Relaxed structures: AuGeAs2

One point defect at a time was put into AuGeAs2: Ge vacancy; As vacancy; Au vacancy. The perfect cell has 32 atoms. Its lattice was held, and the atoms relaxed.

AuGeAs2 (I-42d), relaxed in r2SCAN:
{"group": "I-42d", "cell": {"a": 5.841, "c": 11.129}, "sites": [["As", "8d", 0.2439, 0.75, 0.625], ["Au", "4a", 0, 0, 0], ["Ge", "4b", 0, 0, 0.5]]}

AuGeAs2 (I-42d), relaxed in PBEsol:
{"group": "I-42d", "cell": {"a": 5.804, "c": 11.173}, "sites": [["As", "8d", 0.247, 0.75, 0.625], ["Au", "4a", 0, 0, 0], ["Ge", "4b", 0, 0, 0.5]]}

AuGeAs2 (I-42d), relaxed in r2SCAN+rVV10:
{"group": "I-42d", "cell": {"a": 5.817, "c": 11.071}, "sites": [["As", "8d", 0.2438, 0.75, 0.625], ["Au", "4a", 0, 0, 0], ["Ge", "4b", 0, 0, 0.5]]}

A neutral Ge vacancy in AuGeAs2 (I-42d), 32-atom cell, relaxed in r2SCAN:
{"group": "I-4", "cell": {"a": 8.261, "c": 22.259}, "sites": [["As", "8g", 0.0017, 0.2723, 0.6951], ["As", "8g", 0.003, 0.245, 0.4354], ["As", "8g", 0.0037, 0.2496, 0.9369], ["As", "8g", 0.0057, 0.7496, 0.1884], ["Au", "4e", 0, 0, 0.2562], ["Au", "4f", 0, 0.5, 0.002], ["Au", "8g", 0.2423, 0.2495, 0.6267], ["Ge", "2a", 0, 0, 0], ["Ge", "2b", 0, 0, 0.5], ["Ge", "2c", 0, 0.5, 0.25], ["Ge", "8g", 0.2375, 0.7499, 0.6287]]}

A neutral Ge vacancy in AuGeAs2 (I-42d), 32-atom cell, relaxed in PBEsol:
{"group": "I-4", "cell": {"a": 8.209, "c": 22.346}, "sites": [["As", "8g", 0.0003, 0.2946, 0.7044], ["As", "8g", 0.0029, 0.2452, 0.1897], ["As", "8g", 0.0056, 0.7469, 0.9359], ["As", "8g", 0.0074, 0.2462, 0.4334], ["Au", "4e", 0, 0, 0.2607], ["Au", "4f", 0, 0.5, 0.0027], ["Au", "8g", 0.2276, 0.2428, 0.6302], ["Ge", "2a", 0, 0, 0], ["Ge", "2b", 0, 0, 0.5], ["Ge", "2c", 0, 0.5, 0.25], ["Ge", "8g", 0.2365, 0.7414, 0.6319]]}

A neutral Ge vacancy in AuGeAs2 (I-42d), 32-atom cell, relaxed in r2SCAN+rVV10:
{"group": "I-4", "cell": {"a": 8.227, "c": 22.143}, "sites": [["As", "8g", 0.0001, 0.2878, 0.7016], ["As", "8g", 0.0007, 0.749, 0.9365], ["As", "8g", 0.001, 0.7517, 0.1893], ["As", "8g", 0.0072, 0.2442, 0.4338], ["Au", "4e", 0, 0, 0.2592], ["Au", "4f", 0, 0.5, 0.003], ["Au", "8g", 0.2321, 0.2456, 0.6286], ["Ge", "2a", 0, 0, 0], ["Ge", "2b", 0, 0, 0.5], ["Ge", "2c", 0, 0.5, 0.25], ["Ge", "8g", 0.2367, 0.7438, 0.6311]]}

A neutral As vacancy in AuGeAs2 (I-42d), 32-atom cell, relaxed in r2SCAN:
{"group": "C2", "cell": {"a": 11.682, "b": 11.682, "c": 12.569, "beta": 117.69}, "sites": [["As", "2a", 0, 0.4408, 0], ["As", "2b", 0, 0.1929, 0.5], ["As", "2b", 0, 0.6876, 0.5], ["As", "4c", 0.1264, 0.945, 0.7435], ["As", "4c", 0.1282, 0.691, 0.246], ["As", "4c", 0.1293, 0.1856, 0.2422], ["As", "4c", 0.1356, 0.4477, 0.7554], ["As", "4c", 0.241, 0.1806, 0.9974], ["As", "4c", 0.2476, 0.4333, 0.5002], ["Au", "4c", 0.0605, 0.3171, 0.869], ["Au", "4c", 0.0654, 0.5635, 0.3717], ["Au", "4c", 0.0715, 0.0678, 0.3777], ["Au", "4c", 0.0779, 0.7972, 0.8558], ["Ge", "4c", 0.1605, 0.0486, 0.104], ["Ge", "4c", 0.1862, 0.3159, 0.6293], ["Ge", "4c", 0.1878, 0.5647, 0.1234], ["Ge", "4c", 0.1884, 0.8118, 0.626]]}

A neutral As vacancy in AuGeAs2 (I-42d), 32-atom cell, relaxed in PBEsol:
{"group": "C2", "cell": {"a": 11.609, "b": 11.609, "c": 12.591, "beta": 117.45}, "sites": [["As", "2a", 0, 0.4405, 0], ["As", "2b", 0, 0.193, 0.5], ["As", "2b", 0, 0.6835, 0.5], ["As", "4c", 0.1237, 0.9452, 0.7423], ["As", "4c", 0.1253, 0.6906, 0.247], ["As", "4c", 0.1256, 0.1847, 0.2402], ["As", "4c", 0.1439, 0.4506, 0.7602], ["As", "4c", 0.237, 0.1823, 0.9945], ["As", "4c", 0.2472, 0.4344, 0.4988], ["Au", "4c", 0.0599, 0.3211, 0.8664], ["Au", "4c", 0.0606, 0.5601, 0.369], ["Au", "4c", 0.0723, 0.0684, 0.379], ["Au", "4c", 0.0818, 0.7951, 0.8568], ["Ge", "4c", 0.1476, 0.048, 0.0948], ["Ge", "4c", 0.1877, 0.3165, 0.6299], ["Ge", "4c", 0.1885, 0.5652, 0.125], ["Ge", "4c", 0.189, 0.8099, 0.6271]]}

A neutral As vacancy in AuGeAs2 (I-42d), 32-atom cell, relaxed in r2SCAN+rVV10:
{"group": "C2", "cell": {"a": 11.634, "b": 11.634, "c": 12.507, "beta": 117.72}, "sites": [["As", "2a", 0, 0.4417, 0], ["As", "2b", 0, 0.1938, 0.5], ["As", "2b", 0, 0.6852, 0.5], ["As", "4c", 0.1254, 0.945, 0.7429], ["As", "4c", 0.1264, 0.6919, 0.245], ["As", "4c", 0.1278, 0.1844, 0.2405], ["As", "4c", 0.1414, 0.4497, 0.7582], ["As", "4c", 0.2382, 0.1808, 0.9949], ["As", "4c", 0.2469, 0.4324, 0.4986], ["Au", "4c", 0.0595, 0.3196, 0.8666], ["Au", "4c", 0.0633, 0.5619, 0.3694], ["Au", "4c", 0.0728, 0.0678, 0.3792], ["Au", "4c", 0.0804, 0.798, 0.8589], ["Ge", "4c", 0.1523, 0.0475, 0.0974], ["Ge", "4c", 0.1873, 0.3162, 0.6298], ["Ge", "4c", 0.1884, 0.81, 0.6271], ["Ge", "4c", 0.1884, 0.5651, 0.1246]]}

A neutral Au vacancy in AuGeAs2 (I-42d), 32-atom cell, relaxed in r2SCAN:
{"group": "I-4", "cell": {"a": 8.261, "c": 22.259}, "sites": [["As", "8g", 0.0007, 0.7485, 0.4362], ["As", "8g", 0.0018, 0.2446, 0.1876], ["As", "8g", 0.0027, 0.7473, 0.9363], ["As", "8g", 0.0076, 0.2663, 0.695], ["Au", "2a", 0, 0, 0], ["Au", "2b", 0, 0, 0.5], ["Au", "2c", 0, 0.5, 0.25], ["Au", "8g", 0.2391, 0.7493, 0.6286], ["Ge", "4e", 0, 0, 0.2537], ["Ge", "4f", 0, 0.5, 0.0003], ["Ge", "8g", 0.2441, 0.249, 0.6275]]}

A neutral Au vacancy in AuGeAs2 (I-42d), 32-atom cell, relaxed in PBEsol:
{"group": "I-4", "cell": {"a": 8.209, "c": 22.346}, "sites": [["As", "8g", 0.0009, 0.7486, 0.9362], ["As", "8g", 0.001, 0.2493, 0.4355], ["As", "8g", 0.0014, 0.7541, 0.1873], ["As", "8g", 0.0069, 0.2737, 0.6975], ["Au", "2a", 0, 0, 0], ["Au", "2b", 0, 0, 0.5], ["Au", "2c", 0, 0.5, 0.25], ["Au", "8g", 0.235, 0.749, 0.6291], ["Ge", "4e", 0, 0, 0.2535], ["Ge", "4f", 0, 0.5, 0.0006], ["Ge", "8g", 0.2434, 0.2499, 0.6281]]}

A neutral Au vacancy in AuGeAs2 (I-42d), 32-atom cell, relaxed in r2SCAN+rVV10:
{"group": "I-4", "cell": {"a": 8.227, "c": 22.143}, "sites": [["As", "8g", 0.0007, 0.7487, 0.4359], ["As", "8g", 0.0011, 0.2445, 0.1874], ["As", "8g", 0.0024, 0.7473, 0.9363], ["As", "8g", 0.0082, 0.269, 0.6962], ["Au", "2a", 0, 0, 0], ["Au", "2b", 0, 0, 0.5], ["Au", "2c", 0, 0.5, 0.25], ["Au", "8g", 0.2374, 0.7494, 0.6289], ["Ge", "4e", 0, 0, 0.2537], ["Ge", "4f", 0, 0.5, 0.0004], ["Ge", "8g", 0.2438, 0.2494, 0.6277]]}
